Relaxed structures: LiCl

In strained LiCl, one Li atom in 16 was replaced by Zn, Cd or Pb. All runs used one cell of 32 atoms, in which the atoms and the lattice normal to the strained plane relaxed.

LiCl (R-3m), under +1% of biaxial strain in the (111) plane, relaxed in PBEsol (GPAW):
{"group": "R-3m", "cell": {"a": 3.614, "c": 8.763}, "sites": [["Cl", "3b", 0, 0, 0.5], ["Li", "3a", 0, 0, 0]]}

Zn substituting for Li in LiCl (R-3m), under +1% of biaxial strain in the (111) plane, 1 in 16, spin-polarized, relaxed in PBEsol (GPAW):
{"group": "R-3m", "cell": {"a": 14.457, "c": 8.884}, "sites": [["Cl", "3b", 0, 0, 0.5], ["Cl", "9d", 0, 0.5, 0.5], ["Cl", "18g", 0, 0.25, 0.5], ["Cl", "18h", 0.0869, 0.1738, 0.174], ["Li", "9e", 0, 0.5, 0], ["Li", "18f", 0, 0.2518, 0], ["Li", "18h", 0.0839, 0.1679, 0.6642], ["Zn", "3a", 0, 0, 0]]}

Cd substituting for Li in LiCl (R-3m), under +1% of biaxial strain in the (111) plane, 1 in 16, spin-polarized, relaxed in PBEsol (GPAW):
{"group": "R-3m", "cell": {"a": 14.457, "c": 9.009}, "sites": [["Cd", "3a", 0, 0, 0], ["Cl", "3b", 0, 0, 0.5], ["Cl", "9d", 0, 0.5, 0.5], ["Cl", "18g", 0, 0.2501, 0.5], ["Cl", "18h", 0.0894, 0.1788, 0.1803], ["Li", "9e", 0, 0.5, 0], ["Li", "18f", 0, 0.2534, 0], ["Li", "18h", 0.0844, 0.1688, 0.6617]]}

Pb substituting for Li in LiCl (R-3m), under +1% of biaxial strain in the (111) plane, 1 in 16, spin-polarized, relaxed in PBEsol (GPAW):
{"group": "R-3m", "cell": {"a": 14.457, "c": 9.323}, "sites": [["Cl", "3b", 0, 0, 0.5], ["Cl", "9d", 0, 0.5, 0.5], ["Cl", "18g", 0, 0.2529, 0.5], ["Cl", "18h", 0.0884, 0.1767, 0.1991], ["Li", "9e", 0, 0.5, 0], ["Li", "18f", 0, 0.2549, 0], ["Li", "18h", 0.0848, 0.1695, 0.6553], ["Pb", "3a", 0, 0, 0]]}
